Relaxed structures: PrZn3P3

In PrZn3P3, one Zn atom in 18 (3-fold site) was replaced by Cu, Ga or Au. All runs used one cell of 42 atoms, in which the atoms and the lattice relaxed.

PrZn3P3 (P63/mmc), spin-polarized, relaxed in PBEsol:
{"group": "P6_3/mmc", "cell": {"a": 3.979, "c": 19.521}, "sites": [["P", "2d", "1/3", "2/3", 0.75], ["P", "4f", "1/3", "2/3", 0.0863], ["Pr", "2a", 0, 0, 0], ["Zn", "2c", "1/3", "2/3", 0.25], ["Zn", "4f", "1/3", "2/3", 0.628]]}

PrZn3P3 (P63/mmc), spin-polarized, relaxed in r2SCAN:
{"group": "P6_3/mmc", "cell": {"a": 4.015, "c": 19.966}, "sites": [["P", "2c", "1/3", "2/3", 0.25], ["P", "4f", "1/3", "2/3", 0.588], ["Pr", "2a", 0, 0, 0], ["Zn", "2d", "1/3", "2/3", 0.75], ["Zn", "4f", "1/3", "2/3", 0.1296]]}

Ga substituting for Zn (3-fold site) in PrZn3P3 (P63/mmc), 1 in 18, spin-polarized, relaxed in PBEsol:
{"group": "P-62m", "cell": {"a": 6.892, "c": 19.56}, "sites": [["Ga", "1b", 0, 0, 0.5], ["P", "1a", 0, 0, 0], ["P", "2c", "1/3", "2/3", 0], ["P", "2e", 0, 0, 0.3399], ["P", "3g", 0, 0.3335, 0.5], ["P", "4h", "1/3", "2/3", 0.3369], ["P", "6i", 0, 0.3335, 0.1632], ["Pr", "6i", 0, 0.6674, 0.249], ["Zn", "2d", "1/3", "2/3", 0.5], ["Zn", "2e", 0, 0, 0.1218], ["Zn", "3f", 0, 0.3333, 0], ["Zn", "4h", "1/3", "2/3", 0.1218], ["Zn", "6i", 0, 0.3361, 0.3751]]}

Au substituting for Zn (3-fold site) in PrZn3P3 (P63/mmc), 1 in 18, spin-polarized, relaxed in PBEsol:
{"group": "P-62m", "cell": {"a": 6.902, "c": 19.524}, "sites": [["Au", "1b", 0, 0, 0.5], ["P", "1a", 0, 0, 0], ["P", "2c", "1/3", "2/3", 0], ["P", "2e", 0, 0, 0.333], ["P", "3g", 0, 0.3411, 0.5], ["P", "4h", "1/3", "2/3", 0.3364], ["P", "6i", 0, 0.3332, 0.1636], ["Pr", "6i", 0, 0.6661, 0.2499], ["Zn", "2d", "1/3", "2/3", 0.5], ["Zn", "2e", 0, 0, 0.122], ["Zn", "3f", 0, 0.3333, 0], ["Zn", "4h", "1/3", "2/3", 0.122], ["Zn", "6i", 0, 0.3311, 0.3777]]}

Au substituting for Zn (3-fold site) in PrZn3P3 (P63/mmc), 1 in 18, spin-polarized, relaxed in r2SCAN:
{"group": "P-62m", "cell": {"a": 6.972, "c": 20.0}, "sites": [["Au", "1b", 0, 0, 0.5], ["P", "1a", 0, 0, 0], ["P", "2c", "1/3", "2/3", 0], ["P", "2e", 0, 0, 0.3346], ["P", "3g", 0, 0.3407, 0.5], ["P", "4h", "1/3", "2/3", 0.3378], ["P", "6i", 0, 0.3333, 0.1618], ["Pr", "6i", 0, 0.6657, 0.2496], ["Zn", "2d", "1/3", "2/3", 0.5], ["Zn", "2e", 0, 0, 0.12], ["Zn", "3f", 0, 0.3333, 0], ["Zn", "4h", "1/3", "2/3", 0.1201], ["Zn", "6i", 0, 0.3311, 0.3793]]}
